Relaxed structures: MgF2

The amount of Cu in MgF2 was varied, by putting it in place of one Mg atom in cells of 24 and 12 atoms. In each cell the atoms and the lattice relaxed.

Cu substituting for Mg in MgF2 (Pa-3), 12.5% Cu, spin-polarized, relaxed in PBEsol (VASP):
{"group": "R-3", "cell": {"a": 6.991, "c": 17.158}, "sites": [["Cu", "3b", 0, 0, 0.5], ["F", "6c", 0, 0, 0.1699], ["F", "6c", 0, 0, 0.3292], ["F", "18f", 0.0461, 0.7705, 0.443], ["F", "18f", 0.0462, 0.773, 0.9433], ["Mg", "3a", 0, 0, 0], ["Mg", "9d", 0, 0.5, 0.5], ["Mg", "9e", 0, 0.5, 0]]}

Cu substituting for Mg in MgF2 (Pa-3), 25% Cu, spin-polarized, relaxed in PBEsol (VASP):
12
Lattice="5.0412 -0.0944 -0.0896 -0.0945 4.8856 -0.0047 -0.0895 -0.0048 4.9716" pbc="T T T"
Mg 5.026 -0.089 -0.077
Mg 2.459 2.401 -0.035
F 4.248 1.614 0.741
F 3.222 4.072 0.786
F 1.755 1.56 1.578
F 0.68 4.036 1.672
Cu 4.934 2.351 2.406
Mg 2.461 -0.044 2.454
F 4.147 0.762 3.231
F 3.073 3.237 3.324
F 1.606 0.725 4.117
F 0.579 3.184 4.162
